Relaxed structures: ScPd2AgGa2

One point defect at a time was put into ScPd2AgGa2: Pd-on-Ga antisite; Pd vacancy; Pd-on-Ag antisite. The perfect cell has 36 atoms. Its lattice was held, and the atoms relaxed.

ScPd2AgGa2 (P-3m1), relaxed in r2SCAN+SOC:
{"group": "P-3m1", "cell": {"a": 4.397, "c": 5.858}, "sites": [["Ag", "1b", 0, 0, 0.5], ["Ga", "2d", "1/3", "2/3", 0.263], ["Pd", "2d", "1/3", "2/3", 0.736], ["Sc", "1a", 0, 0, 0]]}

A neutral Pd-on-Ga antisite in ScPd2AgGa2 (P-3m1), 36-atom cell, relaxed in r2SCAN:
{"group": "P31m", "cell": {"a": 7.619, "c": 11.714}, "sites": [["Ag", "3c", 0, 0.6652, 0.2523], ["Ag", "3c", 0, 0.6768, 0.751], ["Ga", "1a", 0, 0, 0.1143], ["Ga", "2b", "1/3", "2/3", 0.138], ["Ga", "2b", "1/3", "2/3", 0.6122], ["Ga", "3c", 0, 0.3311, 0.8631], ["Ga", "3c", 0, 0.3422, 0.3699], ["Pd", "1a", 0, 0, 0.3597], ["Pd", "1a", 0, 0, 0.6376], ["Pd", "1a", 0, 0, 0.8815], ["Pd", "2b", "1/3", "2/3", 0.3746], ["Pd", "2b", "1/3", "2/3", 0.8595], ["Pd", "3c", 0, 0.3301, 0.1374], ["Pd", "3c", 0, 0.354, 0.6343], ["Sc", "3c", 0, 0.6535, 0.9996], ["Sc", "3c", 0, 0.7012, 0.5052]]}

A neutral Pd-on-Ga antisite in ScPd2AgGa2 (P-3m1), 36-atom cell, relaxed in PBEsol:
{"group": "P31m", "cell": {"a": 7.583, "c": 11.546}, "sites": [["Ag", "3c", 0, 0.323, 0.7507], ["Ag", "3c", 0, 0.3343, 0.252], ["Ga", "1a", 0, 0, 0.1171], ["Ga", "2b", "1/3", "2/3", 0.1369], ["Ga", "2b", "1/3", "2/3", 0.6149], ["Ga", "3c", 0, 0.6586, 0.3708], ["Ga", "3c", 0, 0.6681, 0.8657], ["Pd", "1a", 0, 0, 0.3612], ["Pd", "1a", 0, 0, 0.6345], ["Pd", "1a", 0, 0, 0.8791], ["Pd", "2b", "1/3", "2/3", 0.3742], ["Pd", "2b", "1/3", "2/3", 0.8587], ["Pd", "3c", 0, 0.6475, 0.6338], ["Pd", "3c", 0, 0.6691, 0.1353], ["Sc", "3c", 0, 0.3023, 0.5053], ["Sc", "3c", 0, 0.344, 0.9993]]}

A neutral Pd-on-Ga antisite in ScPd2AgGa2 (P-3m1), 36-atom cell, relaxed in r2SCAN+SOC:
{"group": "P31m", "cell": {"a": 7.616, "c": 11.715}, "sites": [["Ag", "3c", 0, 0.6651, 0.2523], ["Ag", "3c", 0, 0.6767, 0.751], ["Ga", "1a", 0, 0, 0.1143], ["Ga", "2b", "1/3", "2/3", 0.1378], ["Ga", "2b", "1/3", "2/3", 0.6122], ["Ga", "3c", 0, 0.3312, 0.863], ["Ga", "3c", 0, 0.342, 0.3699], ["Pd", "1a", 0, 0, 0.3596], ["Pd", "1a", 0, 0, 0.6375], ["Pd", "1a", 0, 0, 0.8814], ["Pd", "2b", "1/3", "2/3", 0.3747], ["Pd", "2b", "1/3", "2/3", 0.8596], ["Pd", "3c", 0, 0.3301, 0.1375], ["Pd", "3c", 0, 0.3538, 0.6344], ["Sc", "3c", 0, 0.6536, 0.9996], ["Sc", "3c", 0, 0.701, 0.5052]]}

A neutral Pd vacancy in ScPd2AgGa2 (P-3m1), 36-atom cell, relaxed in r2SCAN:
{"group": "P31m", "cell": {"a": 7.619, "c": 11.714}, "sites": [["Ag", "3c", 0, 0.6641, 0.2502], ["Ag", "3c", 0, 0.6773, 0.7537], ["Ga", "1a", 0, 0, 0.1361], ["Ga", "1a", 0, 0, 0.6231], ["Ga", "2b", "1/3", "2/3", 0.141], ["Ga", "2b", "1/3", "2/3", 0.6326], ["Ga", "3c", 0, 0.3164, 0.8666], ["Ga", "3c", 0, 0.3327, 0.3685], ["Pd", "1a", 0, 0, 0.3688], ["Pd", "2b", "1/3", "2/3", 0.371], ["Pd", "2b", "1/3", "2/3", 0.8603], ["Pd", "3c", 0, 0.3291, 0.1231], ["Pd", "3c", 0, 0.3335, 0.6337], ["Sc", "3c", 0, 0.6534, 0.0001], ["Sc", "3c", 0, 0.6651, 0.5022]]}

A neutral Pd vacancy in ScPd2AgGa2 (P-3m1), 36-atom cell, relaxed in PBEsol:
{"group": "P31m", "cell": {"a": 7.583, "c": 11.546}, "sites": [["Ag", "3c", 0, 0.3257, 0.7528], ["Ag", "3c", 0, 0.3378, 0.2505], ["Ga", "1a", 0, 0, 0.1273], ["Ga", "1a", 0, 0, 0.63], ["Ga", "2b", "1/3", "2/3", 0.1424], ["Ga", "2b", "1/3", "2/3", 0.6285], ["Ga", "3c", 0, 0.6667, 0.368], ["Ga", "3c", 0, 0.6897, 0.8676], ["Pd", "1a", 0, 0, 0.3642], ["Pd", "2b", "1/3", "2/3", 0.3757], ["Pd", "2b", "1/3", "2/3", 0.8602], ["Pd", "3c", 0, 0.6659, 0.6337], ["Pd", "3c", 0, 0.6719, 0.1246], ["Sc", "3c", 0, 0.3296, 0.502], ["Sc", "3c", 0, 0.3526, 0.9996]]}

A neutral Pd vacancy in ScPd2AgGa2 (P-3m1), 36-atom cell, relaxed in r2SCAN+SOC:
{"group": "P31m", "cell": {"a": 7.616, "c": 11.715}, "sites": [["Ag", "3c", 0, 0.664, 0.2502], ["Ag", "3c", 0, 0.6773, 0.7537], ["Ga", "1a", 0, 0, 0.1358], ["Ga", "1a", 0, 0, 0.6234], ["Ga", "2b", "1/3", "2/3", 0.1409], ["Ga", "2b", "1/3", "2/3", 0.6324], ["Ga", "3c", 0, 0.3164, 0.8667], ["Ga", "3c", 0, 0.3327, 0.3685], ["Pd", "1a", 0, 0, 0.3684], ["Pd", "2b", "1/3", "2/3", 0.3709], ["Pd", "2b", "1/3", "2/3", 0.8601], ["Pd", "3c", 0, 0.3291, 0.1232], ["Pd", "3c", 0, 0.3336, 0.6339], ["Sc", "3c", 0, 0.6534, 0.0001], ["Sc", "3c", 0, 0.6654, 0.5021]]}

A neutral Pd-on-Ag antisite in ScPd2AgGa2 (P-3m1), 36-atom cell, relaxed in r2SCAN:
{"group": "P-31m", "cell": {"a": 7.619, "c": 11.714}, "sites": [["Ag", "1a", 0, 0, 0], ["Ag", "2c", "1/3", "2/3", 0], ["Ag", "2d", "1/3", "2/3", 0.5], ["Ga", "6k", 0, 0.3274, 0.3909], ["Ga", "6k", 0, 0.3326, 0.8772], ["Pd", "1b", 0, 0, 0.5], ["Pd", "6k", 0, 0.3336, 0.1133], ["Pd", "6k", 0, 0.3373, 0.6225], ["Sc", "2e", 0, 0, 0.2536], ["Sc", "4h", "1/3", "2/3", 0.2499]]}

A neutral Pd-on-Ag antisite in ScPd2AgGa2 (P-3m1), 36-atom cell, relaxed in PBEsol:
{"group": "P-31m", "cell": {"a": 7.583, "c": 11.546}, "sites": [["Ag", "1a", 0, 0, 0], ["Ag", "2c", "1/3", "2/3", 0], ["Ag", "2d", "1/3", "2/3", 0.5], ["Ga", "6k", 0, 0.3281, 0.6109], ["Ga", "6k", 0, 0.3325, 0.1229], ["Pd", "1b", 0, 0, 0.5], ["Pd", "6k", 0, 0.3337, 0.8857], ["Pd", "6k", 0, 0.3367, 0.3772], ["Sc", "2e", 0, 0, 0.2536], ["Sc", "4h", "1/3", "2/3", 0.2499]]}

A neutral Pd-on-Ag antisite in ScPd2AgGa2 (P-3m1), 36-atom cell, relaxed in r2SCAN+SOC:
{"group": "P-31m", "cell": {"a": 7.616, "c": 11.715}, "sites": [["Ag", "1a", 0, 0, 0], ["Ag", "2c", "1/3", "2/3", 0], ["Ag", "2d", "1/3", "2/3", 0.5], ["Ga", "6k", 0, 0.3274, 0.3909], ["Ga", "6k", 0, 0.3326, 0.8771], ["Pd", "1b", 0, 0, 0.5], ["Pd", "6k", 0, 0.3336, 0.1131], ["Pd", "6k", 0, 0.3373, 0.6224], ["Sc", "2e", 0, 0, 0.2535], ["Sc", "4h", "1/3", "2/3", 0.2499]]}
